Relaxed structures: Cd4HgSe5

Films of Cd4HgSe5 with (100) faces were cut to different thicknesses. Each has the bulk's composition, and bare surfaces. Indices refer to the conventional cell of the ordered crystal (I-4m2). On the cubic axes of the simpler crystal in which Cd and Hg aren't told apart, (100) is of the type {110}. The in-plane lattice was held at the bulk's, and all atoms relaxed.

Cd4HgSe5 (I-4m2), relaxed in HSE06:
{"group": "I-4m2", "cell": {"a": 4.356, "c": 30.671}, "sites": [["Cd", "4e", 0, 0, 0.2001], ["Cd", "4e", 0, 0, 0.3997], ["Hg", "2a", 0, 0, 0], ["Se", "2c", 0, 0.5, 0.25], ["Se", "4f", 0, 0.5, 0.0506], ["Se", "4f", 0, 0.5, 0.6502]]}

The (100) surface of Cd4HgSe5 (I-4m2), 4.3 Å film, relaxed in HSE06:
20
Lattice="4.3558 0 0 0 30.6713 0 0 0 15.1596" pbc="T T F"
Se 0 1.773 6.228
Se 0 7.874 6.291
Se 0 14.056 6.298
Se 0 20.136 6.31
Se 0 26.295 6.326
Cd 2.178 2.84 7.182
Cd 2.178 8.959 7.214
Cd 2.178 21.222 7.233
Cd 2.178 27.386 7.238
Hg 2.178 15.148 7.255
Cd 0 5.886 7.927
Cd 0 12.05 7.921
Cd 0 24.295 7.946
Hg 0 30.484 7.905
Cd 0 18.176 7.978
Se 2.178 4.801 8.85
Se 2.178 10.959 8.833
Se 2.178 17.108 8.932
Se 2.178 23.21 8.869
Se 2.178 29.392 8.862

The (100) surface of Cd4HgSe5 (I-4m2), 4.3 Å film, relaxed in PBEsol:
20
Lattice="4.3188 0 0 0 30.3156 0 0 0 15.1596" pbc="T T F"
Se 0 1.775 6.225
Se 0 7.778 6.263
Se 0 13.883 6.297
Se 0 19.921 6.284
Se 0 25.972 6.312
Cd 2.159 2.825 7.206
Cd 2.159 8.843 7.218
Cd 2.159 20.981 7.245
Cd 2.159 27.049 7.248
Hg 2.159 14.973 7.272
Cd 0 5.823 7.915
Cd 0 11.891 7.911
Cd 0 24.001 7.942
Hg 0 30.13 7.887
Cd 0 17.983 7.954
Se 2.159 10.814 8.848
Se 2.159 4.763 8.876
Se 2.159 16.933 8.934
Se 2.159 22.936 8.896
Se 2.159 29.041 8.862

The (100) surface of Cd4HgSe5 (I-4m2), 4.3 Å film, relaxed in r2SCAN:
20
Lattice="4.3526 0 0 0 30.6095 0 0 0 15.1596" pbc="T T F"
Se 0 1.787 6.218
Se 0 7.859 6.277
Se 0 14.026 6.29
Se 0 20.106 6.294
Se 0 26.239 6.319
Cd 2.176 2.836 7.201
Cd 2.176 8.931 7.223
Cd 2.176 21.175 7.244
Cd 2.176 27.32 7.25
Hg 2.176 15.118 7.272
Cd 0 5.87 7.915
Cd 0 12.015 7.91
Cd 0 24.235 7.936
Hg 0 30.422 7.888
Cd 0 18.14 7.959
Se 2.176 10.934 8.841
Se 2.176 4.801 8.865
Se 2.176 17.092 8.942
Se 2.176 23.164 8.882
Se 2.176 29.33 8.87

The (100) surface of Cd4HgSe5 (I-4m2), 6.5 Å film, relaxed in HSE06:
30
Lattice="4.3558 0 0 0 30.6713 0 0 0 17.3192" pbc="T T F"
Se 0 1.555 6.296
Se 0 7.654 6.343
Se 0 13.795 6.343
Se 0 19.984 6.346
Se 0 26.122 6.344
Cd 2.178 2.828 6.87
Cd 2.178 8.934 6.896
Hg 2.178 15.071 6.938
Cd 2.178 21.267 6.897
Cd 2.178 27.404 6.898
Hg 0 0.316 8.66
Se 2.178 4.748 8.66
Cd 0 6.333 8.66
Se 2.178 10.881 8.66
Cd 0 12.467 8.66
Se 2.178 17.069 8.66
Cd 0 18.662 8.66
Se 2.178 23.214 8.66
Cd 0 24.801 8.66
Se 2.178 29.349 8.66
Cd 2.178 2.828 10.449
Cd 2.178 8.934 10.424
Hg 2.178 15.071 10.382
Cd 2.178 21.267 10.422
Cd 2.178 27.404 10.422
Se 0 1.555 11.023
Se 0 7.654 10.976
Se 0 13.795 10.976
Se 0 19.984 10.973
Se 0 26.122 10.976

The (100) surface of Cd4HgSe5 (I-4m2), 6.5 Å film, relaxed in PBEsol:
30
Lattice="4.3188 0 0 0 30.3156 0 0 0 17.3192" pbc="T T F"
Se 0 1.53 6.287
Se 0 7.547 6.342
Se 0 13.618 6.347
Se 0 19.747 6.344
Se 0 25.809 6.343
Cd 2.159 2.782 6.917
Cd 2.159 8.806 6.95
Hg 2.159 14.884 6.987
Cd 2.159 21.009 6.95
Cd 2.159 27.071 6.953
Hg 0 0.355 8.66
Se 2.159 4.712 8.66
Cd 0 6.282 8.66
Se 2.159 10.77 8.66
Cd 0 12.342 8.66
Se 2.159 16.903 8.66
Cd 0 18.48 8.66
Se 2.159 22.973 8.66
Cd 0 24.544 8.66
Se 2.159 29.034 8.66
Hg 2.159 14.884 10.332
Cd 2.159 2.782 10.403
Cd 2.159 8.806 10.369
Cd 2.159 21.009 10.369
Cd 2.159 27.071 10.366
Se 0 1.53 11.032
Se 0 7.547 10.977
Se 0 13.618 10.972
Se 0 19.747 10.975
Se 0 25.809 10.976

The (100) surface of Cd4HgSe5 (I-4m2), 6.5 Å film, relaxed in r2SCAN:
30
Lattice="4.3526 0 0 0 30.6095 0 0 0 17.3192" pbc="T T F"
Se 0 1.549 6.272
Se 0 7.627 6.338
Se 0 13.753 6.336
Se 0 19.945 6.338
Se 0 26.069 6.338
Cd 2.176 2.81 6.885
Cd 2.176 8.898 6.92
Cd 2.176 21.219 6.919
Cd 2.176 27.343 6.923
Hg 2.176 15.029 6.963
Hg 0 0.358 8.66
Se 2.176 4.74 8.66
Cd 0 6.326 8.66
Se 2.176 10.864 8.66
Cd 0 12.452 8.66
Se 2.176 17.056 8.66
Cd 0 18.646 8.66
Se 2.176 23.183 8.66
Cd 0 24.77 8.66
Se 2.176 29.307 8.66
Cd 2.176 2.81 10.435
Cd 2.176 8.898 10.399
Hg 2.176 15.029 10.356
Cd 2.176 21.219 10.4
Cd 2.176 27.343 10.396
Se 0 1.549 11.047
Se 0 7.627 10.982
Se 0 13.753 10.983
Se 0 19.945 10.981
Se 0 26.069 10.982

The (100) surface of Cd4HgSe5 (I-4m2), 8.6 Å film, relaxed in HSE06:
40
Lattice="4.3558 0 0 0 30.6713 0 0 0 19.4788" pbc="T T F"
Se 0 1.621 6.263
Se 0 7.695 6.303
Se 0 13.843 6.278
Se 0 20.002 6.258
Se 0 26.113 6.29
Cd 2.178 8.899 7.031
Hg 2.178 15.045 7.046
Cd 2.178 21.192 7.002
Cd 2.178 27.31 7.026
Cd 2.178 2.802 7.057
Hg 0 0.108 8.389
Cd 0 18.505 8.408
Cd 0 6.244 8.488
Cd 0 12.379 8.456
Cd 0 24.653 8.468
Se 2.178 10.856 8.75
Se 2.178 23.13 8.745
Se 2.178 4.724 8.797
Se 2.178 17.005 8.76
Se 2.178 29.252 8.762
Se 0 1.669 10.719
Se 0 7.795 10.734
Se 0 13.916 10.716
Se 0 20.059 10.682
Se 0 26.192 10.729
Cd 2.178 9.318 11.011
Cd 2.178 21.579 10.991
Cd 2.178 27.715 11.023
Cd 2.178 3.169 11.07
Hg 2.178 15.444 11.09
Cd 0 18.137 12.422
Cd 0 24.235 12.448
Hg 0 30.38 12.433
Cd 0 5.856 12.476
Cd 0 11.975 12.453
Se 2.178 4.666 13.221
Se 2.178 10.777 13.189
Se 2.178 16.956 13.216
Se 2.178 23.031 13.176
Se 2.178 29.179 13.201

The (100) surface of Cd4HgSe5 (I-4m2), 8.6 Å film, relaxed in PBEsol:
40
Lattice="4.3188 0 0 0 30.3156 0 0 0 19.4788" pbc="T T F"
Se 0 1.604 6.267
Se 0 7.599 6.308
Se 0 13.675 6.278
Se 0 19.772 6.266
Se 0 25.806 6.305
Cd 2.159 2.749 7.117
Cd 2.159 8.77 7.096
Hg 2.159 14.857 7.095
Cd 2.159 20.928 7.072
Cd 2.159 26.969 7.103
Hg 0 0.121 8.4
Cd 0 18.307 8.412
Cd 0 6.178 8.487
Cd 0 12.244 8.451
Cd 0 24.378 8.478
Se 2.159 4.679 8.822
Se 2.159 10.741 8.769
Se 2.159 16.824 8.781
Se 2.159 22.874 8.775
Se 2.159 28.921 8.797
Se 0 1.666 10.697
Se 0 7.716 10.703
Se 0 13.763 10.681
Se 0 19.837 10.657
Se 0 25.898 10.71
Cd 2.159 9.22 11.001
Cd 2.159 21.336 10.992
Cd 2.159 27.402 11.028
Cd 2.159 3.149 11.067
Hg 2.159 15.279 11.078
Cd 0 5.771 12.406
Cd 0 11.812 12.375
Cd 0 17.907 12.362
Cd 0 23.928 12.383
Hg 0 30.015 12.383
Se 2.159 4.615 13.213
Se 2.159 10.648 13.173
Se 2.159 16.762 13.211
Se 2.159 22.757 13.171
Se 2.159 28.833 13.201

The (100) surface of Cd4HgSe5 (I-4m2), 8.6 Å film, relaxed in r2SCAN:
40
Lattice="4.3526 0 0 0 30.6095 0 0 0 19.4788" pbc="T T F"
Se 0 1.632 6.244
Se 0 19.969 6.247
Se 0 7.676 6.295
Se 0 13.814 6.262
Se 0 26.062 6.289
Cd 2.176 21.137 7.036
Cd 2.176 2.783 7.094
Cd 2.176 8.86 7.063
Hg 2.176 15.005 7.08
Cd 2.176 27.238 7.068
Hg 0 0.11 8.363
Cd 0 12.357 8.437
Cd 0 18.473 8.393
Cd 0 6.233 8.481
Cd 0 24.609 8.468
Se 2.176 4.721 8.815
Se 2.176 10.84 8.755
Se 2.176 16.985 8.778
Se 2.176 23.091 8.759
Se 2.176 29.195 8.786
Se 0 1.681 10.701
Se 0 7.787 10.719
Se 0 13.891 10.693
Se 0 20.025 10.664
Se 0 26.145 10.724
Cd 2.176 9.305 11.011
Cd 2.176 21.538 10.998
Cd 2.176 27.662 11.041
Cd 2.176 3.168 11.085
Hg 2.176 15.414 11.115
Cd 0 5.832 12.443
Cd 0 11.933 12.411
Cd 0 18.088 12.385
Cd 0 24.165 12.416
Hg 0 30.31 12.399
Se 2.176 4.664 13.232
Se 2.176 10.758 13.19
Se 2.176 16.937 13.235
Se 2.176 22.98 13.184
Se 2.176 29.119 13.217
